Relaxed structures: Ca2Be4As3P

One point defect at a time was put into Ca2Be4As3P: P-on-As antisite (site 3 of 3); P vacancy. The perfect cell has 50 atoms. Its lattice was held, and the atoms relaxed.

Ca2Be4As3P (P1), relaxed in r2SCAN:
50
Lattice="-5.7624 -3.3258 -6.7417 -5.7624 -3.3249 6.7412 -7.6833 6.6507 0.0004" pbc="T T T"
Ca -13.446 3.312 -6.72
As -9.604 -1.112 -4.845
As -5.762 -1.112 -4.845
P -11.525 2.22 -4.825
Be -7.683 -2.268 -4.218
Be -13.445 1.158 -4.217
Be -9.604 1.158 -4.217
Be -11.525 4.383 -4.218
Be -15.367 2.212 -2.584
Be -11.525 2.212 -2.584
Be -7.684 2.212 -2.584
Be -13.446 -1.105 -2.531
Be -9.605 -1.105 -2.531
Be -5.763 -1.105 -2.531
As -9.604 -5.537 -1.895
As -11.525 -2.222 -1.89
As -7.683 -2.222 -1.89
As -13.446 1.114 -1.894
As -9.604 1.114 -1.894
As -5.763 1.114 -1.894
As -11.525 4.429 -1.89
Ca -13.446 -3.312 0.017
Ca -9.604 -3.312 0.017
Ca -5.762 -3.312 0.017
Ca -15.366 -0.013 0.021
Ca -11.525 -0.013 0.021
Ca -7.683 -0.013 0.021
Ca -3.842 -0.013 0.021
Ca -9.604 3.338 0.017
Ca -5.762 3.338 0.017
P -13.446 -1.105 1.916
P -9.604 -1.105 1.916
P -5.762 -1.105 1.916
P -1.921 -1.105 1.916
As -15.366 2.214 1.896
As -11.525 2.214 1.896
As -7.683 2.214 1.896
Be -11.524 -2.167 2.524
Be -7.683 -2.167 2.524
Be -3.841 -2.167 2.524
Be -13.445 1.058 2.524
Be -9.604 1.058 2.524
Be -5.762 1.058 2.524
Be -7.684 -4.43 4.211
Be -9.604 -1.113 4.158
Be -5.763 -1.113 4.158
Be -11.525 2.221 4.211
As -7.683 -2.211 4.847
As -13.446 1.104 4.851
As -9.604 1.104 4.851

Ca2Be4As3P (P1), relaxed in PBE:
50
Lattice="-5.7719 -3.3313 -6.7609 -5.7719 -3.3298 6.7602 -7.6958 6.6612 0.0007" pbc="T T T"
Ca -13.468 3.316 -6.737
As -9.62 -1.114 -4.853
As -5.772 -1.114 -4.853
P -11.544 2.223 -4.836
Be -7.695 -2.277 -4.237
Be -13.467 1.165 -4.236
Be -9.619 1.165 -4.236
Be -11.543 4.384 -4.236
Be -15.392 2.215 -2.592
Be -11.544 2.215 -2.592
Be -7.696 2.215 -2.592
Be -13.468 -1.106 -2.53
Be -9.62 -1.106 -2.53
Be -5.773 -1.106 -2.53
As -9.62 -5.545 -1.904
As -11.544 -2.226 -1.899
As -7.696 -2.226 -1.899
As -13.468 1.117 -1.903
As -9.62 1.117 -1.903
As -5.772 1.117 -1.903
As -11.544 4.435 -1.898
Ca -13.468 -3.316 0.02
Ca -9.62 -3.316 0.02
Ca -5.772 -3.316 0.02
Ca -15.392 -0.014 0.023
Ca -11.544 -0.014 0.023
Ca -7.696 -0.014 0.023
Ca -3.848 -0.014 0.023
Ca -9.62 3.345 0.02
Ca -5.772 3.345 0.02
P -13.468 -1.107 1.924
P -9.62 -1.107 1.924
P -5.772 -1.107 1.924
P -1.924 -1.107 1.924
As -15.391 2.218 1.908
As -11.544 2.218 1.908
As -7.696 2.218 1.908
Be -11.543 -2.165 2.524
Be -7.695 -2.165 2.524
Be -3.847 -2.165 2.524
Be -13.467 1.055 2.524
Be -9.619 1.055 2.524
Be -5.771 1.055 2.524
Be -7.697 -4.436 4.231
Be -9.62 -1.115 4.168
Be -5.773 -1.115 4.168
Be -11.544 2.225 4.231
As -7.696 -2.213 4.857
As -13.468 1.105 4.862
As -9.62 1.105 4.862

A neutral P-on-As antisite (site 3 of 3) in Ca2Be4As3P (P1), 50-atom cell, relaxed in r2SCAN:
50
Lattice="-5.7624 -3.3258 -6.7417 -5.7624 -3.3249 6.7412 -7.6833 6.6507 0.0004" pbc="T T T"
Ca -13.447 3.313 -6.722
As -9.603 -1.117 -4.844
As -5.752 -1.106 -4.843
P -11.517 2.234 -4.825
Be -7.676 -2.27 -4.215
Be -13.443 1.168 -4.213
Be -9.605 1.16 -4.219
Be -11.471 4.419 -4.23
Be -15.366 2.211 -2.582
Be -11.526 2.215 -2.583
Be -7.684 2.215 -2.585
Be -13.444 -1.105 -2.524
Be -9.604 -1.106 -2.527
Be -5.762 -1.106 -2.529
As -9.603 -5.537 -1.891
As -11.521 -2.226 -1.886
As -7.683 -2.222 -1.885
As -13.444 1.113 -1.89
As -9.604 1.113 -1.894
As -5.764 1.115 -1.894
As -11.524 4.43 -1.898
Ca -13.446 -3.314 0.016
Ca -9.588 -3.321 0.033
Ca -5.774 -3.32 0.029
Ca -15.366 0.006 0.035
Ca -11.523 -0.016 0.023
Ca -7.683 -0.012 0.024
Ca -3.842 -0.016 0.018
Ca -9.607 3.34 0.015
Ca -5.764 3.343 0.015
P -13.457 -1.093 1.915
P -9.6 -1.116 1.919
P -5.766 -1.121 1.917
P -1.918 -1.104 1.919
P -15.367 2.214 1.914
As -11.536 2.212 1.898
As -7.684 2.217 1.901
Be -11.527 -2.158 2.524
Be -7.682 -2.232 2.513
Be -3.839 -2.169 2.524
Be -5.766 1.049 2.529
Be -13.501 1.091 2.51
Be -9.605 1.052 2.53
Be -7.686 -4.431 4.15
Be -9.602 -1.112 4.16
Be -5.764 -1.115 4.159
Be -11.526 2.221 4.213
As -7.684 -2.218 4.837
As -13.452 1.108 4.841
As -9.604 1.109 4.856

A neutral P-on-As antisite (site 3 of 3) in Ca2Be4As3P (P1), 50-atom cell, relaxed in PBE:
50
Lattice="-5.7719 -3.3313 -6.7609 -5.7719 -3.3298 6.7602 -7.6958 6.6612 0.0007" pbc="T T T"
Ca -13.469 3.317 -6.738
As -9.619 -1.12 -4.851
As -5.76 -1.107 -4.85
P -11.535 2.239 -4.835
Be -11.484 4.425 -4.25
Be -7.687 -2.278 -4.233
Be -13.464 1.176 -4.232
Be -9.621 1.167 -4.239
Be -15.391 2.214 -2.59
Be -11.545 2.217 -2.591
Be -7.697 2.218 -2.593
Be -13.465 -1.108 -2.521
Be -9.62 -1.108 -2.525
Be -5.773 -1.108 -2.527
As -9.619 -5.544 -1.9
As -11.539 -2.231 -1.894
As -7.695 -2.227 -1.893
As -13.466 1.116 -1.898
As -9.62 1.115 -1.903
As -5.774 1.118 -1.903
As -11.543 4.435 -1.908
Ca -13.468 -3.318 0.018
Ca -9.602 -3.326 0.038
Ca -5.784 -3.325 0.032
Ca -15.392 0.007 0.039
Ca -11.542 -0.018 0.026
Ca -7.696 -0.013 0.028
Ca -3.848 -0.018 0.021
Ca -9.623 3.346 0.018
Ca -5.774 3.35 0.018
P -13.48 -1.093 1.923
P -9.615 -1.119 1.927
P -5.776 -1.125 1.925
P -1.92 -1.106 1.927
P -15.392 2.217 1.921
As -11.556 2.215 1.911
As -7.696 2.221 1.914
Be -11.547 -2.155 2.524
Be -7.695 -2.238 2.511
Be -3.845 -2.168 2.524
Be -9.621 1.048 2.532
Be -5.776 1.043 2.53
Be -13.529 1.091 2.508
Be -7.7 -4.437 4.159
Be -9.619 -1.113 4.171
Be -5.774 -1.117 4.17
Be -11.544 2.225 4.234
As -7.697 -2.221 4.846
As -13.475 1.11 4.85
As -9.619 1.11 4.867

A neutral P vacancy in Ca2Be4As3P (P1), 50-atom cell, relaxed in r2SCAN:
49
Lattice="-5.7624 -3.3258 -6.7417 -5.7624 -3.3249 6.7412 -7.6833 6.6507 0.0004" pbc="T T T"
Ca -13.434 3.318 -6.729
As -9.593 -1.131 -4.84
As -5.767 -1.113 -4.84
P -11.526 2.217 -4.819
Be -7.672 -2.273 -4.208
Be -13.423 1.169 -4.218
Be -9.6 1.167 -4.22
Be -11.546 4.368 -4.218
Be -7.674 -4.422 -2.58
Be -11.519 2.219 -2.576
Be -7.682 2.216 -2.575
Be -13.453 -1.101 -2.532
Be -9.596 -1.105 -2.527
Be -5.758 -1.099 -2.516
As -9.643 -5.503 -1.95
As -11.525 -2.257 -1.929
As -7.675 -2.215 -1.876
As -3.84 -2.211 -1.884
As -13.446 1.117 -1.899
As -9.605 1.111 -1.897
As -5.759 1.111 -1.885
Ca -13.447 -3.301 0.019
Ca -9.606 -3.31 0.015
Ca -5.76 -3.324 0.018
Ca -15.377 -0.009 0.017
Ca -11.533 -0.02 0.013
Ca -7.701 -0.01 0.024
Ca -3.805 0.002 0.005
Ca -9.605 3.342 0.014
Ca -5.759 3.333 0.023
P -13.456 -1.1 1.921
P -9.634 -1.102 1.921
As -15.372 2.209 1.903
As -11.524 2.206 1.897
As -7.686 2.197 1.903
P -9.577 5.551 1.916
Be -11.558 -2.17 2.523
Be -9.595 1.041 2.54
Be -13.448 1.057 2.542
Be -7.925 -2.285 2.606
Be -5.759 1.202 2.594
Be -11.292 4.368 2.6
Be -5.762 -1.09 3.95
Be -9.619 -1.098 4.164
Be -15.359 2.219 4.217
Be -11.532 2.221 4.21
As -7.641 -2.176 4.798
As -13.444 1.106 4.854
As -9.61 1.115 4.851

A neutral P vacancy in Ca2Be4As3P (P1), 50-atom cell, relaxed in PBE:
49
Lattice="-5.7719 -3.3313 -6.7609 -5.7719 -3.3298 6.7602 -7.6958 6.6612 0.0007" pbc="T T T"
Ca -13.455 3.32 -6.741
As -9.608 -1.137 -4.845
As -5.777 -1.116 -4.845
P -11.544 2.219 -4.829
Be -7.684 -2.284 -4.225
Be -13.445 1.173 -4.237
Be -9.617 1.171 -4.238
Be -11.565 4.369 -4.235
Be -7.691 -4.431 -2.59
Be -11.538 2.224 -2.583
Be -7.694 2.22 -2.582
Be -13.47 -1.104 -2.531
Be -9.616 -1.109 -2.526
Be -5.768 -1.1 -2.514
As -9.668 -5.504 -1.961
As -11.545 -2.27 -1.937
As -7.689 -2.22 -1.884
As -3.846 -2.213 -1.892
As -13.468 1.12 -1.908
As -9.62 1.113 -1.905
As -5.767 1.114 -1.893
Ca -13.471 -3.303 0.027
Ca -9.619 -3.312 0.023
Ca -5.769 -3.326 0.02
Ca -15.403 -0.009 0.02
Ca -11.553 -0.022 0.016
Ca -7.713 -0.013 0.029
Ca -3.81 0.001 0.006
Ca -9.621 3.349 0.018
Ca -5.769 3.339 0.027
P -13.479 -1.101 1.931
P -9.653 -1.103 1.93
As -15.396 2.212 1.916
As -11.544 2.208 1.909
As -7.699 2.199 1.916
P -9.591 5.56 1.924
Be -11.578 -2.167 2.523
Be -9.612 1.038 2.543
Be -13.471 1.054 2.545
Be -7.935 -2.28 2.609
Be -5.769 1.184 2.596
Be -11.314 4.382 2.603
Be -5.772 -1.09 3.907
Be -7.687 -4.431 4.237
Be -9.631 -1.101 4.174
Be -11.55 2.231 4.229
As -7.645 -2.171 4.808
As -13.465 1.109 4.866
As -9.625 1.119 4.863
